Relaxed structures: Cs2Pb2Cl5Br

In Cs2Pb2Cl5Br, every Pb atom was replaced by Ca, Ge, Sn or Ba. Each began in the structure of Cs2Pb2Cl5Br, and the atoms and the lattice relaxed within its symmetry.

Cs2Ba2Cl5Br (Cmmm), held on the lattice of Cs2Pb2Cl5Br, relaxed in PBEsol (GPAW):
{"group": "Cmmm", "cell": {"a": 11.236, "b": 11.546, "c": 5.588}, "sites": [["Ba", "4j", 0, 0.2447, 0.5], ["Br", "2c", 0, 0.5, 0.5], ["Cl", "2d", 0, 0, 0.5], ["Cl", "4f", 0.25, 0.25, 0.5], ["Cl", "4i", 0, 0.1891, 0], ["Cs", "4g", 0.2301, 0, 0]]}
